Relaxed structures: NiAuSn4

Films of NiAuSn4 were cut with (001) or (010) faces. Each has the bulk's composition, and bare surfaces. Indices refer to the conventional cell of the ordered crystal (P21/c). The in-plane lattice was held at the bulk's, and all atoms relaxed.

The (010) surface of NiAuSn4 (P21/c), 12.7 Å film, relaxed in r2SCAN:
24
Lattice="6.6562 -0.1024 0 -0.7479 6.4626 0 0 0 24.3337" pbc="T T F"
Sn 1.117 1.307 6.762
Sn 2.013 5.158 6.896
Sn 3.835 2.738 7.682
Au -0.251 3.679 7.792
Sn 4.775 5.949 8.331
Ni 3.08 0.579 8.779
Sn 0.766 1.617 9.751
Sn 1.339 4.907 9.855
Au 3.166 2.717 10.47
Ni 5.793 5.867 10.779
Sn 4.202 0.177 11.279
Sn 5.615 3.467 11.374
Sn 2.287 3.518 12.96
Sn 0.874 0.228 13.054
Ni 2.465 5.918 13.555
Au -0.162 2.769 13.863
Sn 4.667 4.856 14.479
Sn 4.094 1.566 14.583
Ni 6.408 0.527 15.555
Sn 1.447 6.001 16.003
Au 3.077 3.627 16.541
Sn 0.507 2.789 16.651
Sn 5.341 5.106 17.437
Sn 4.445 1.256 17.571

The (010) surface of NiAuSn4 (P21/c), 12.7 Å film, relaxed in PBEsol:
24
Lattice="6.6484 0.0001 0 -0.6486 6.3899 0 0 0 24.3337" pbc="T T F"
Sn 1.156 1.362 6.812
Sn 2.055 5.099 6.936
Sn 3.909 2.765 7.765
Au -0.195 3.672 7.882
Sn 4.873 6.008 8.339
Ni 3.096 0.6 8.778
Sn 0.787 1.601 9.785
Sn 1.442 4.897 9.904
Au 3.171 2.714 10.496
Ni 5.88 5.885 10.781
Sn 4.208 0.236 11.312
Sn 5.617 3.501 11.349
Sn 0.884 0.236 13.021
Sn 2.293 3.5 12.985
Ni 2.556 5.885 13.553
Au -0.154 2.714 13.838
Sn 4.766 4.897 14.43
Sn 4.111 1.601 14.549
Ni 6.42 0.6 15.556
Sn 1.548 6.008 15.995
Au 3.129 3.672 16.452
Sn 0.585 2.765 16.569
Sn 5.379 5.099 17.398
Sn 4.481 1.362 17.522

The (010) surface of NiAuSn4 (P21/c), 12.7 Å film, relaxed in r2SCAN+rVV10:
24
Lattice="6.6091 -0.0624 0 -0.7049 6.3929 0 0 0 24.3337" pbc="T T F"
Sn 1.086 1.316 6.764
Sn 2.02 5.113 6.888
Sn 3.821 2.734 7.696
Au -0.236 3.662 7.816
Sn 4.777 5.939 8.331
Ni 3.065 0.584 8.77
Sn 0.773 1.6 9.748
Sn 1.38 4.863 9.854
Au 3.162 2.704 10.476
Ni 5.795 5.831 10.775
Sn 4.176 0.193 11.294
Sn 5.606 3.444 11.366
Sn 0.871 0.224 13.039
Sn 2.302 3.476 12.968
Ni 2.491 5.862 13.559
Au -0.142 2.735 13.858
Sn 4.685 4.831 14.48
Sn 4.077 1.569 14.586
Ni 6.37 0.553 15.564
Sn 1.473 5.97 16.003
Au 3.068 3.631 16.517
Sn 0.516 2.765 16.638
Sn 5.325 5.081 17.446
Sn 4.391 1.285 17.57
